Relaxed structures: AgNi8CuSn2

In AgNi8CuSn2, every Ag atom was replaced by Sb, Pt, Au or Bi. Each began in the structure of AgNi8CuSn2, and the atoms and the lattice relaxed within its symmetry.

SbNi8CuSn2 (P3m1), unstable to distortion according to a learned potential, relaxed in PBEsol:
{"group": "P3m1", "cell": {"a": 4.148, "c": 10.166}, "sites": [["Cu", "1a", 0, 0, 0.9107], ["Ni", "1a", 0, 0, 0.16], ["Ni", "1a", 0, 0, 0.409], ["Ni", "1b", "1/3", "2/3", 0.2573], ["Ni", "1b", "1/3", "2/3", 0.5051], ["Ni", "1b", "1/3", "2/3", 0.7536], ["Ni", "1c", "2/3", "1/3", 0.0873], ["Ni", "1c", "2/3", "1/3", 0.5821], ["Ni", "1c", "2/3", "1/3", 0.8345], ["Sb", "1c", "2/3", "1/3", 0.3341], ["Sn", "1a", 0, 0, 0.6601], ["Sn", "1b", "1/3", "2/3", 0.0059]]}

SbNi8CuSn2 (P3m1), unstable to distortion according to a learned potential, relaxed in r2SCAN+rVV10:
{"group": "P3m1", "cell": {"a": 4.147, "c": 10.158}, "sites": [["Cu", "1a", 0, 0, 0.9112], ["Ni", "1a", 0, 0, 0.1605], ["Ni", "1a", 0, 0, 0.4098], ["Ni", "1b", "1/3", "2/3", 0.2575], ["Ni", "1b", "1/3", "2/3", 0.5053], ["Ni", "1b", "1/3", "2/3", 0.7538], ["Ni", "1c", "2/3", "1/3", 0.0863], ["Ni", "1c", "2/3", "1/3", 0.5816], ["Ni", "1c", "2/3", "1/3", 0.8339], ["Sb", "1c", "2/3", "1/3", 0.3335], ["Sn", "1a", 0, 0, 0.6605], ["Sn", "1b", "1/3", "2/3", 0.0061]]}

PtNi8CuSn2 (P3m1), unstable to distortion according to a learned potential, relaxed in PBEsol:
{"group": "P3m1", "cell": {"a": 4.106, "c": 10.131}, "sites": [["Cu", "1a", 0, 0, 0.9146], ["Ni", "1a", 0, 0, 0.1747], ["Ni", "1a", 0, 0, 0.4149], ["Ni", "1b", "1/3", "2/3", 0.2512], ["Ni", "1b", "1/3", "2/3", 0.49], ["Ni", "1b", "1/3", "2/3", 0.7504], ["Ni", "1c", "2/3", "1/3", 0.0889], ["Ni", "1c", "2/3", "1/3", 0.5812], ["Ni", "1c", "2/3", "1/3", 0.8338], ["Pt", "1c", "2/3", "1/3", 0.3345], ["Sn", "1a", 0, 0, 0.6611], ["Sn", "1b", "1/3", "2/3", 0.0047]]}

PtNi8CuSn2 (P3m1), unstable to distortion according to a learned potential, relaxed in r2SCAN+rVV10:
{"group": "P3m1", "cell": {"a": 4.104, "c": 10.123}, "sites": [["Cu", "1a", 0, 0, 0.9142], ["Ni", "1a", 0, 0, 0.1737], ["Ni", "1a", 0, 0, 0.4146], ["Ni", "1b", "1/3", "2/3", 0.2517], ["Ni", "1b", "1/3", "2/3", 0.4912], ["Ni", "1b", "1/3", "2/3", 0.751], ["Ni", "1c", "2/3", "1/3", 0.0884], ["Ni", "1c", "2/3", "1/3", 0.5812], ["Ni", "1c", "2/3", "1/3", 0.8336], ["Pt", "1c", "2/3", "1/3", 0.3342], ["Sn", "1a", 0, 0, 0.6608], ["Sn", "1b", "1/3", "2/3", 0.0052]]}

AuNi8CuSn2 (P3m1), unstable to distortion according to a learned potential, relaxed in r2SCAN:
{"group": "P3m1", "cell": {"a": 4.142, "c": 10.177}, "sites": [["Au", "1c", "2/3", "1/3", 0.3342], ["Cu", "1a", 0, 0, 0.9138], ["Ni", "1a", 0, 0, 0.1693], ["Ni", "1a", 0, 0, 0.4156], ["Ni", "1b", "1/3", "2/3", 0.2511], ["Ni", "1b", "1/3", "2/3", 0.4956], ["Ni", "1b", "1/3", "2/3", 0.7511], ["Ni", "1c", "2/3", "1/3", 0.0853], ["Ni", "1c", "2/3", "1/3", 0.5843], ["Ni", "1c", "2/3", "1/3", 0.8337], ["Sn", "1a", 0, 0, 0.661], ["Sn", "1b", "1/3", "2/3", 0.005]]}

AuNi8CuSn2 (P3m1), unstable to distortion according to a learned potential, relaxed in PBEsol:
{"group": "P3m1", "cell": {"a": 4.127, "c": 10.141}, "sites": [["Au", "1c", "2/3", "1/3", 0.3344], ["Cu", "1a", 0, 0, 0.9142], ["Ni", "1a", 0, 0, 0.1701], ["Ni", "1a", 0, 0, 0.4155], ["Ni", "1b", "1/3", "2/3", 0.2509], ["Ni", "1b", "1/3", "2/3", 0.4947], ["Ni", "1b", "1/3", "2/3", 0.7506], ["Ni", "1c", "2/3", "1/3", 0.0857], ["Ni", "1c", "2/3", "1/3", 0.5842], ["Ni", "1c", "2/3", "1/3", 0.8339], ["Sn", "1a", 0, 0, 0.6612], ["Sn", "1b", "1/3", "2/3", 0.0047]]}

AuNi8CuSn2 (P3m1), unstable to distortion according to a learned potential, relaxed in r2SCAN+rVV10:
{"group": "P3m1", "cell": {"a": 4.126, "c": 10.138}, "sites": [["Au", "1c", "2/3", "1/3", 0.3342], ["Cu", "1a", 0, 0, 0.914], ["Ni", "1a", 0, 0, 0.1694], ["Ni", "1a", 0, 0, 0.4157], ["Ni", "1b", "1/3", "2/3", 0.251], ["Ni", "1b", "1/3", "2/3", 0.4955], ["Ni", "1b", "1/3", "2/3", 0.7509], ["Ni", "1c", "2/3", "1/3", 0.0854], ["Ni", "1c", "2/3", "1/3", 0.5842], ["Ni", "1c", "2/3", "1/3", 0.8337], ["Sn", "1a", 0, 0, 0.6612], ["Sn", "1b", "1/3", "2/3", 0.0048]]}

BiNi8CuSn2 (P3m1), unstable to distortion according to a learned potential, relaxed in PBEsol:
{"group": "P3m1", "cell": {"a": 4.178, "c": 10.269}, "sites": [["Bi", "1c", "2/3", "1/3", 0.3339], ["Cu", "1a", 0, 0, 0.9108], ["Ni", "1a", 0, 0, 0.1561], ["Ni", "1a", 0, 0, 0.4171], ["Ni", "1b", "1/3", "2/3", 0.2496], ["Ni", "1b", "1/3", "2/3", 0.5089], ["Ni", "1b", "1/3", "2/3", 0.7536], ["Ni", "1c", "2/3", "1/3", 0.0808], ["Ni", "1c", "2/3", "1/3", 0.5886], ["Ni", "1c", "2/3", "1/3", 0.8344], ["Sn", "1a", 0, 0, 0.6629], ["Sn", "1b", "1/3", "2/3", 0.0032]]}

BiNi8CuSn2 (P3m1), unstable to distortion according to a learned potential, relaxed in r2SCAN+rVV10:
{"group": "P3m1", "cell": {"a": 4.176, "c": 10.264}, "sites": [["Bi", "1c", "2/3", "1/3", 0.3336], ["Cu", "1a", 0, 0, 0.9109], ["Ni", "1a", 0, 0, 0.1561], ["Ni", "1a", 0, 0, 0.4176], ["Ni", "1b", "1/3", "2/3", 0.2498], ["Ni", "1b", "1/3", "2/3", 0.5093], ["Ni", "1b", "1/3", "2/3", 0.754], ["Ni", "1c", "2/3", "1/3", 0.08], ["Ni", "1c", "2/3", "1/3", 0.5883], ["Ni", "1c", "2/3", "1/3", 0.8339], ["Sn", "1a", 0, 0, 0.6631], ["Sn", "1b", "1/3", "2/3", 0.0034]]}
